Relaxed structures: Rb2Li2SeS

One point defect at a time was put into Rb2Li2SeS: S vacancy; Se vacancy; Se interstitial. The perfect cell has 24 atoms. Its lattice was held, and the atoms relaxed.

Rb2Li2SeS (P21/m), relaxed in r2SCAN (VASP):
{"group": "P2_1/m", "cell": {"a": 7.404, "b": 4.502, "c": 9.007, "beta": 90.04}, "sites": [["Li", "2e", 0.0008, 0.75, 0.3819], ["Li", "2e", 0.0015, 0.25, 0.1334], ["Rb", "2e", 0.3366, 0.75, 0.1314], ["Rb", "2e", 0.3438, 0.75, 0.6185], ["S", "2e", 0.1718, 0.25, 0.3772], ["Se", "2e", 0.1827, 0.25, 0.8732]]}

Rb2Li2SeS (P21/m), relaxed in PBEsol (GPAW):
{"group": "P2_1/m", "cell": {"a": 7.323, "b": 4.471, "c": 8.939, "beta": 90.0}, "sites": [["Li", "2e", 0.0013, 0.75, 0.1177], ["Li", "2e", 0.0019, 0.25, 0.3668], ["Rb", "2e", 0.3358, 0.75, 0.369], ["Rb", "2e", 0.3431, 0.75, 0.8812], ["S", "2e", 0.1753, 0.25, 0.1229], ["Se", "2e", 0.1853, 0.25, 0.6269]]}

A neutral S vacancy in Rb2Li2SeS (P21/m), 24-atom cell, relaxed in r2SCAN (VASP):
23
Lattice="4.5024 7.4035 0.0027 4.5024 -7.4035 -0.0027 -4.5024 -0.0033 -9.0075" pbc="T T T"
Rb -2.284 -2.518 -8.977
Rb 2.284 -2.518 -8.977
Se -2.235 1.334 -8.993
Se 2.235 1.334 -8.993
Li 4.502 -0.012 -8.937
Rb 0 -4.915 -6.7
S 4.502 -1.249 -6.736
Li -2.332 0.037 -6.693
Li 2.332 0.037 -6.693
Rb 0 2.564 -6.7
Li 4.502 -0.002 -4.558
S 2.267 -6.146 -4.522
Rb 2.281 -2.567 -4.536
Li 0 0.046 -4.497
S 2.235 1.257 -4.519
Rb 2.221 4.836 -4.534
Rb 4.502 -4.903 -2.283
Se 0 -1.345 -2.264
Se 4.502 -1.348 -2.272
Li 2.251 0.004 -2.321
Li 6.754 0.004 -2.321
Rb 4.502 2.501 -2.337
Li 4.502 0.017 -0.008

A neutral S vacancy in Rb2Li2SeS (P21/m), 24-atom cell, relaxed in PBEsol (GPAW):
23
Lattice="4.4707 7.3228 -0.0002 4.4707 -7.3228 0.0002 -4.4707 0.0003 -8.9393" pbc="T T T"
Rb -2.267 -2.48 -8.911
Rb 2.267 -2.48 -8.911
Li 0 0.015 -8.931
Li 4.471 -0.017 -8.877
Se -2.223 1.342 -8.923
Se 2.223 1.342 -8.923
S 4.471 -1.264 -6.685
Rb 0 2.538 -6.651
Rb 0 -4.854 -6.649
Li -2.309 0.027 -6.638
Li 2.309 0.027 -6.638
S 2.25 -6.053 -4.487
Rb 2.27 -2.537 -4.495
Li 0 0.037 -4.488
Li 4.471 0.006 -4.522
S 2.221 1.27 -4.487
Rb 2.201 4.786 -4.495
Rb 4.471 -4.858 -2.264
Se 0 -1.349 -2.252
Li 2.234 0.012 -2.308
Li 6.708 0.012 -2.308
Rb 4.471 2.468 -2.312
Se 4.471 -1.347 -2.25

A neutral Se vacancy in Rb2Li2SeS (P21/m), 24-atom cell, relaxed in r2SCAN (VASP):
23
Lattice="4.5024 7.4035 0.0027 4.5024 -7.4035 -0.0027 -4.5024 -0.0033 -9.0075" pbc="T T T"
Se -2.269 1.333 -8.995
Se 2.269 1.333 -8.995
Rb -2.249 -2.501 -8.947
Rb 2.249 -2.501 -8.947
Li 0 -0.012 -8.934
Li 4.502 0.024 -8.873
S 0 -1.271 -6.753
Rb 0 -4.854 -6.674
S 4.502 -1.27 -6.726
Li -2.247 -0.013 -6.695
Li 2.247 -0.013 -6.695
Rb 0 2.559 -6.72
Rb 2.253 -2.546 -4.566
Li 0 0.047 -4.638
Li 4.502 -0.006 -4.565
Rb 2.249 4.858 -4.563
S 2.273 -6.156 -4.52
S 2.229 1.247 -4.517
Rb 4.502 -4.878 -2.313
Se 4.502 -1.339 -2.266
Li 2.251 0.018 -2.318
Li 6.753 0.018 -2.318
Rb 4.502 2.439 -2.309

A neutral Se vacancy in Rb2Li2SeS (P21/m), 24-atom cell, relaxed in PBEsol (GPAW):
23
Lattice="4.4707 7.3228 -0.0002 4.4707 -7.3228 0.0002 -4.4707 0.0003 -8.9393" pbc="T T T"
Rb -2.232 -2.465 -8.88
Rb 2.232 -2.465 -8.88
Li 0 -0.017 -8.87
Se -2.251 1.341 -8.93
Se 2.251 1.341 -8.93
Li 4.471 0.016 -8.813
S 0 -1.279 -6.697
S 4.471 -1.278 -6.678
Rb 0 2.518 -6.669
Rb 0 -4.803 -6.629
Li -2.234 -0.014 -6.64
Li 2.234 -0.014 -6.64
Li 0 0.036 -4.575
S 2.254 -6.059 -4.482
Rb 2.239 -2.516 -4.534
Li 4.471 0.003 -4.532
S 2.217 1.264 -4.483
Rb 2.232 4.807 -4.534
Rb 4.471 -4.82 -2.29
Se 4.471 -1.34 -2.25
Li 2.219 0.022 -2.306
Li 6.723 0.022 -2.306
Rb 4.471 2.415 -2.289

A neutral Se interstitial in Rb2Li2SeS (P21/m), 24-atom cell, relaxed in r2SCAN (VASP):
25
Lattice="4.5024 7.4035 0.0027 4.5024 -7.4035 -0.0027 -4.5024 -0.0033 -9.0075" pbc="T T T"
Se 2.247 1.273 -8.954
Rb 2.361 -2.509 -8.894
Se -2.181 1.261 -8.88
Li 0.051 -0.111 -8.821
Li 4.499 -0.02 -8.808
Rb -2.321 -2.688 -8.706
Rb 0.387 -4.509 -7.021
S 4.451 -1.351 -6.66
S -0.037 -1.286 -6.683
Li -2.3 -0.058 -6.655
Li 2.345 0.017 -6.66
Rb 0.03 2.39 -6.531
S 2.939 2.017 -5.158
Li 4.509 0.124 -4.706
Li -0.382 -0.231 -4.564
S 2.203 -6.23 -4.45
Rb 2.213 -2.664 -4.43
Rb 2.114 4.959 -4.43
Se 1.751 0.608 -3.89
Rb 4.42 2.381 -2.266
Li 6.71 -0.037 -2.197
Rb 4.371 -4.919 -2.131
Se 0.015 -1.436 -2.141
Se 4.522 -1.509 -2.05
Li 2.357 -0.314 -1.758

A neutral Se interstitial in Rb2Li2SeS (P21/m), 24-atom cell, relaxed in PBEsol (GPAW):
25
Lattice="4.4707 7.3228 -0.0002 4.4707 -7.3228 0.0002 -4.4707 0.0003 -8.9393" pbc="T T T"
Se 2.237 1.284 -8.885
Rb 2.342 -2.463 -8.831
Li 0.049 -0.098 -8.764
Se -2.155 1.288 -8.816
Li 4.478 -0.028 -8.745
Rb -2.297 -2.656 -8.642
Rb 0.378 -4.487 -6.946
S 4.426 -1.354 -6.611
S -0.036 -1.293 -6.649
Li -2.295 -0.046 -6.611
Li 2.324 0.021 -6.597
Rb 0.035 2.359 -6.478
S 2.904 2.012 -5.101
Li 4.458 0.1 -4.611
Li -0.409 -0.23 -4.541
S 2.177 -6.12 -4.416
Rb 2.203 -2.637 -4.409
Rb 2.105 4.912 -4.416
Se 1.718 0.569 -3.843
Rb 4.389 2.365 -2.252
Li 6.667 -0.018 -2.193
Rb 4.353 -4.87 -2.11
Se 4.509 -1.498 -2.064
Se 0.028 -1.415 -2.142
Li 2.357 -0.323 -1.725
